Relaxed structures: TaGa

In TaGa, a fraction x of the Ta atoms was replaced by V. Every composition used one cell of 8 atoms with 4 of these sites, and the atoms and the lattice relaxed.

TaGa (P21/m), relaxed in r2SCAN (our DFT code):
{"group": "P2_1/m", "cell": {"a": 3.502, "b": 3.735, "c": 5.247, "beta": 109.48}, "sites": [["Ga", "2e", 0.4225, 0.25, 0.8446], ["Ta", "2e", 0.1578, 0.25, 0.3159]]}

TaGa (P21/m), relaxed in PBEsol (our DFT code):
{"group": "P2_1/m", "cell": {"a": 3.472, "b": 3.727, "c": 5.23, "beta": 109.38}, "sites": [["Ga", "2e", 0.4224, 0.25, 0.8446], ["Ta", "2e", 0.1583, 0.25, 0.3167]]}

TaGa (P21/m), relaxed in optPBE-vdW (VASP):
{"group": "P2_1/m", "cell": {"a": 3.52, "b": 3.773, "c": 5.312, "beta": 109.34}, "sites": [["Ga", "2e", 0.4222, 0.25, 0.844], ["Ta", "2e", 0.1592, 0.25, 0.3187]]}

TaGa (P21/m), relaxed in HSE06 (our DFT code):
{"group": "P2_1/m", "cell": {"a": 3.493, "b": 3.746, "c": 5.261, "beta": 109.36}, "sites": [["Ga", "2e", 0.423, 0.25, 0.8448], ["Ta", "2e", 0.1586, 0.25, 0.3182]]}

VGa (P21/m), relaxed in r2SCAN (our DFT code):
{"group": "P2_1/m", "cell": {"a": 2.682, "b": 4.313, "c": 4.791, "beta": 94.66}, "sites": [["Ga", "2e", 0.4903, 0.75, 0.1535], ["V", "2e", 0.074, 0.25, 0.3624]]}

VGa (P21/m), relaxed in PBEsol (our DFT code):
{"group": "P2_1/m", "cell": {"a": 2.664, "b": 4.3, "c": 4.758, "beta": 94.74}, "sites": [["Ga", "2e", 0.4896, 0.75, 0.1532], ["V", "2e", 0.0754, 0.25, 0.3617]]}

VGa (P21/m), relaxed in optPBE-vdW (VASP):
{"group": "P2_1/m", "cell": {"a": 2.707, "b": 4.366, "c": 4.83, "beta": 94.62}, "sites": [["Ga", "2e", 0.4896, 0.75, 0.1536], ["V", "2e", 0.0737, 0.25, 0.3628]]}

VGa (P21/m), relaxed in HSE06 (our DFT code):
{"group": "P2_1/m", "cell": {"a": 2.681, "b": 4.275, "c": 4.839, "beta": 94.42}, "sites": [["Ga", "2e", 0.49, 0.75, 0.1549], ["V", "2e", 0.0717, 0.25, 0.3669]]}
